Relaxed structures: Ba2GaTaO6

In Ba2GaTaO6, every Ga atom was replaced by Sc, Ti or Fe. Each began in the structure of Ba2GaTaO6, and the atoms and the lattice relaxed within its symmetry.

Ba2ScTaO6 (P4/mmm), held on the lattice of Ba2GaTaO6, relaxed in PBE (VASP):
{"group": "P4/mmm", "cell": {"a": 4.054, "c": 8.31}, "sites": [["Ba", "2h", 0.5, 0.5, 0.2713], ["O", "2e", 0, 0.5, 0.5], ["O", "2f", 0, 0.5, 0], ["O", "2g", 0, 0, 0.2355], ["Sc", "1b", 0, 0, 0.5], ["Ta", "1a", 0, 0, 0]]}
